Al4ZrNbO10 (Amm2)

This crystal was derived from Al4ZrTiO10 (Amm2; itself made from Al2TiO5 by substitution) by replacing Ti by Nb.

How was it computed?
The geometry is from r2SCAN (VASP, 520 eV cutoff) under symmetry constraints. Values from PBEsol (GPAW) and the machine-learned potential SevenNet-l3i5 follow a separate relaxation.

Computing times, on virtual CPUs of a shared Intel Xeon server
Method | k-points | One run
r2SCAN (VASP) | 3×9×9 | not given
PBEsol (GPAW) | 3×9×9 | 5.7 min on 8 CPUs
SevenNet-l3i5 | n/a | 1.6 s on 1 CPU
PBEsol+DMFT (w2dynamics) | 10×10×4 | not given
One run is the wall time to compute the 16-atom cell from scratch, at fixed geometry with those k-points, plus any analysis of its bands, orbitals and charges, which differs between methods. DMFT's k-points and times are for primitive cells, which can have fewer atoms, and one run covers its bands and all the iterations of its loop.

A machine-learned potential finds that this structure, once disturbed, distorts and gains at least 12 meV per atom. The density of states is a broadened average over interpolated bands, and can be 20% or more from the value at the Fermi level itself.

Where are the atoms?
The crystal is orthorhombic (Amm2). Its primitive cell in extended XYZ format, in Å:
16
Lattice="10.1857 0 0 0 1.8147 4.7465 0 -1.8147 4.7465" pbc="T T T"
O 7.045 0 7.691
O 8.288 0 1.784
O 1.898 0 1.784
O 3.141 0 7.691
O 6.517 0 5.121
O 8.823 0 4.363
O 5.093 0 2.66
O 0 0 6.913
O 3.669 0 5.121
O 1.363 0 4.363
Al 8.15 0 6.053
Al 7.189 0 3.441
Al 2.036 0 6.053
Al 2.997 0 3.441
Nb 0 0 2.945
Zr 5.093 0 6.523

What does the calculation predict?
Method | Formation energy (eV/atom) | Volume per atom (Å³) | Density of states within 0.4 eV of E_F (states/eV per atom)
r2SCAN | −3.217 | 10.97 | 0.25
PBEsol | −2.954 | 10.99 | 0.28
SevenNet-l3i5 | −2.881 | 11.39 | n/a

It has no band gap in r2SCAN, and the states at the Fermi level are mainly Nb d. Dynamical mean-field theory (PBEsol+DMFT in w2dynamics; U = 3.1 eV and J = 0.48 eV on Nb d; a static U of 8 eV on O p) describes the paramagnet at 600 K. Such results depend on U and J, and some true Mott insulators stay metals. The paramagnet is a bad metal, in which d electrons of Nb scatter too strongly to form quasiparticles, so it has no mass enhancement. It has unscreened d moments of up to 0.8 μB.

What is known of its stability?
At 0 K, SevenNet-l3i5 finds it unstable, with imaginary vibration at the zone centre (down to 96i cm⁻¹).